Relaxed structures: SiGe

Films of SiGe with (11-20) faces were cut to different thicknesses. Hydrogen caps every broken bond. The in-plane lattice was held at the bulk's, and all atoms relaxed.

The (11-20) surface of SiGe (P63mc), 3.9 Å film, hydrogen-capped, relaxed in r2SCAN (VASP):
16
Lattice="6.4494 0 0 0 6.7607 0 0 0 17.4994" pbc="T T F"
H 0.495 1.843 6.551
H 3.561 1.82 6.578
H 0.336 4.941 6.578
H 3.72 4.918 6.551
Si 4.049 1.114 7.795
Ge 6.437 1.112 7.803
Si 0.824 5.647 7.795
Ge 3.212 5.649 7.803
Si 0.824 2.266 9.704
Ge 3.212 2.268 9.696
Si 4.049 4.494 9.704
Ge 6.437 4.492 9.696
H 3.72 1.538 10.949
H 0.336 1.561 10.922
H 0.495 5.223 10.949
H 3.561 5.2 10.922

The (11-20) surface of SiGe (P63mc), 7.8 Å film, hydrogen-capped, relaxed in r2SCAN (VASP):
24
Lattice="6.4494 0 0 0 6.7607 0 0 0 21.4128" pbc="T T F"
H 0.493 1.844 6.556
H 3.561 1.825 6.584
H 0.337 4.936 6.584
H 3.717 4.916 6.556
Si 4.045 1.119 7.804
Ge 6.437 1.113 7.811
Si 0.821 5.642 7.804
Ge 3.213 5.648 7.811
Si 0.814 2.254 9.736
Ge 3.222 2.257 9.734
Si 4.038 4.507 9.736
Ge 6.447 4.504 9.734
Si 4.038 1.126 11.676
Ge 6.447 1.124 11.679
Si 0.814 5.634 11.676
Ge 3.222 5.637 11.679
Si 0.821 2.261 13.608
Ge 3.213 2.268 13.602
Si 4.045 4.499 13.608
Ge 6.437 4.493 13.602
H 0.337 1.555 14.829
H 3.561 5.205 14.829
H 3.717 1.536 14.857
H 0.493 5.225 14.857

The (11-20) surface of SiGe (P63mc), 9.8 Å film, hydrogen-capped, relaxed in r2SCAN (VASP):
28
Lattice="6.4494 0 0 0 6.7607 0 0 0 23.3696" pbc="T T F"
H 0.492 1.844 6.556
H 3.561 1.824 6.588
H 0.336 4.937 6.588
H 3.717 4.917 6.556
Si 4.045 1.118 7.808
Ge 6.437 1.114 7.813
Si 0.821 5.643 7.808
Ge 3.213 5.647 7.813
Si 0.814 2.255 9.738
Ge 3.222 2.257 9.737
Si 4.038 4.505 9.738
Ge 6.446 4.504 9.737
Si 4.035 1.13 11.685
Ge 6.448 1.126 11.685
Si 0.811 5.631 11.685
Ge 3.224 5.635 11.685
Si 0.814 2.255 13.632
Ge 3.222 2.257 13.633
Si 4.038 4.505 13.632
Ge 6.446 4.504 13.633
Si 4.045 1.118 15.562
Ge 6.437 1.114 15.557
Si 0.821 5.643 15.562
Ge 3.213 5.647 15.557
H 0.492 1.844 16.813
H 3.561 1.824 16.782
H 0.336 4.937 16.782
H 3.717 4.917 16.813

The (11-20) surface of SiGe (P63mc), 9.8 Å film, hydrogen-capped, relaxed in PBEsol (GPAW):
28
Lattice="6.4588 0 0 0 6.7763 0 0 0 23.3696" pbc="T T F"
H 0.509 1.864 6.528
H 3.738 4.912 6.528
H 3.556 1.84 6.566
H 0.327 4.936 6.566
Si 4.049 1.121 7.798
Ge 6.448 1.118 7.801
Si 0.82 5.655 7.798
Ge 3.219 5.658 7.801
Si 0.812 2.26 9.734
Ge 3.225 2.262 9.733
Si 4.042 4.516 9.734
Ge 6.455 4.515 9.733
Si 4.039 1.132 11.685
Ge 6.456 1.129 11.685
Si 0.81 5.645 11.685
Ge 3.226 5.647 11.685
Si 0.812 2.26 13.636
Ge 3.225 2.262 13.636
Si 4.042 4.516 13.636
Ge 6.455 4.515 13.636
Si 4.049 1.121 15.572
Ge 6.448 1.118 15.568
Si 0.82 5.655 15.572
Ge 3.219 5.658 15.568
H 3.556 1.84 16.804
H 0.509 1.864 16.841
H 0.327 4.936 16.804
H 3.738 4.912 16.841
